Computed properties of Hf2CoNi2Si4 (Imm2)

The starting structure is that of NiSi2 (Fm-3m), with 1/3 of the Ni replaced by Co and 1/3 of the Si replaced by Hf in one ordered arrangement.

Structure relaxed by PBE in the program VASP. Relaxed separately: the machine-learned potential PET-OMat-S and r2SCAN (VASP).

Computing times, on virtual CPUs of a shared server
Method | k-points | One run
PBE (VASP) | 9×9×9 | 3.8 min on 2 CPUs
r2SCAN (VASP) | 9×9×9 | 3 min on 16 CPUs
PET-OMat-S | n/a | under 1 s on 1 CPU
One run is the wall time to compute the 9-atom cell from scratch, at fixed geometry with those k-points, plus any analysis of its bands, orbitals and charges, which differs between methods.

A machine-learned potential finds that this structure, once disturbed, distorts and gains at least 190 meV per atom. The density of states is a broadened average over interpolated bands, and can be 20% or more from the value at the Fermi level itself. The properties listed below are for a state with no moment on Co or Ni.

Property | PBE | PET-OMat-S | r2SCAN
Formation energy (eV/atom) | −0.314 | −0.319 | n/a
Volume per atom (Å³) | 15.57 | 15.50 | 15.25
Density of states at E_F (states/eV per atom) | 0.68 | n/a | 0.62

It has no band gap in PBE.

At 0 K, PET-OMat-S finds it unstable against strain.

The crystal is orthorhombic (Imm2). Its primitive cell in fractional coordinates:
a, b, c = 3.866, 6.505, 6.736 Å; α, β, γ = 118.87°, 106.68°, 90°
Si 0.175 0.4803 0.3499
Si 0.8151 0.1064 0.6302
Si 0.175 0.8696 0.3499
Si 0.8151 0.5238 0.6302
Co 0.6769 0.6769 0.3538
Ni 0.0628 0.0628 0.1257
Ni 0.2917 0.2917 0.5834
Hf 0.4942 0.2426 0.9884
Hf 0.4942 0.7458 0.9884